Relaxed structures: InGaAlN3

One point defect at a time was put into InGaAlN3: N vacancy (next to 1 Al and 3 In); Al vacancy (site 2 of 2); Al-on-Ga antisite (site 1 of 2). The perfect cell has 36 atoms. Its lattice was held, and the atoms relaxed.

A neutral N vacancy (next to 1 Al and 3 In) in InGaAlN3 (P3m1), 36-atom cell, relaxed in PBEsol (VASP):
{"group": "P31m", "cell": {"a": 5.657, "c": 16.084}, "sites": [["Al", "1a", 0, 0, 0.013], ["Al", "2b", "1/3", "2/3", 0.9961], ["Al", "3c", 0, 0.6664, 0.5008], ["Ga", "1a", 0, 0, 0.3447], ["Ga", "1a", 0, 0, 0.6546], ["Ga", "2b", "1/3", "2/3", 0.3452], ["Ga", "2b", "1/3", "2/3", 0.6567], ["In", "3c", 0, 0.6648, 0.1707], ["In", "3c", 0, 0.6973, 0.829], ["N", "1a", 0, 0, 0.224], ["N", "1a", 0, 0, 0.5336], ["N", "2b", "1/3", "2/3", 0.225], ["N", "2b", "1/3", "2/3", 0.5346], ["N", "2b", "1/3", "2/3", 0.8797], ["N", "3c", 0, 0.6667, 0.3829], ["N", "3c", 0, 0.6669, 0.6934], ["N", "3c", 0, 0.6676, 0.0306]]}

A neutral Al vacancy (site 2 of 2) in InGaAlN3 (P3m1), 36-atom cell, spin-polarized, relaxed in PBEsol (VASP):
{"group": "P31m", "cell": {"a": 5.657, "c": 16.084}, "sites": [["Al", "2b", "1/3", "2/3", 0.9957], ["Al", "3c", 0, 0.6676, 0.5003], ["Ga", "1a", 0, 0, 0.3433], ["Ga", "1a", 0, 0, 0.6553], ["Ga", "2b", "1/3", "2/3", 0.3456], ["Ga", "2b", "1/3", "2/3", 0.6547], ["In", "3c", 0, 0.6625, 0.1687], ["In", "3c", 0, 0.6739, 0.8275], ["N", "1a", 0, 0, 0.2216], ["N", "1a", 0, 0, 0.5341], ["N", "1a", 0, 0, 0.8845], ["N", "2b", "1/3", "2/3", 0.2272], ["N", "2b", "1/3", "2/3", 0.5333], ["N", "2b", "1/3", "2/3", 0.8798], ["N", "3c", 0, 0.5832, 0.0417], ["N", "3c", 0, 0.6657, 0.6919], ["N", "3c", 0, 0.6686, 0.3828]]}

A neutral Al-on-Ga antisite (site 1 of 2) in InGaAlN3 (P3m1), 36-atom cell, relaxed in PBEsol (VASP):
{"group": "P31m", "cell": {"a": 5.657, "c": 16.084}, "sites": [["Al", "1a", 0, 0, 0.6554], ["Al", "1a", 0, 0, 0.9998], ["Al", "2b", "1/3", "2/3", 0.9994], ["Al", "3c", 0, 0.6678, 0.5007], ["Ga", "1a", 0, 0, 0.3438], ["Ga", "2b", "1/3", "2/3", 0.3442], ["Ga", "2b", "1/3", "2/3", 0.6556], ["In", "3c", 0, 0.6663, 0.1696], ["In", "3c", 0, 0.6675, 0.828], ["N", "1a", 0, 0, 0.2242], ["N", "1a", 0, 0, 0.5374], ["N", "1a", 0, 0, 0.8837], ["N", "2b", "1/3", "2/3", 0.2246], ["N", "2b", "1/3", "2/3", 0.5346], ["N", "2b", "1/3", "2/3", 0.8828], ["N", "3c", 0, 0.6664, 0.0338], ["N", "3c", 0, 0.6673, 0.3831], ["N", "3c", 0, 0.6745, 0.6926]]}
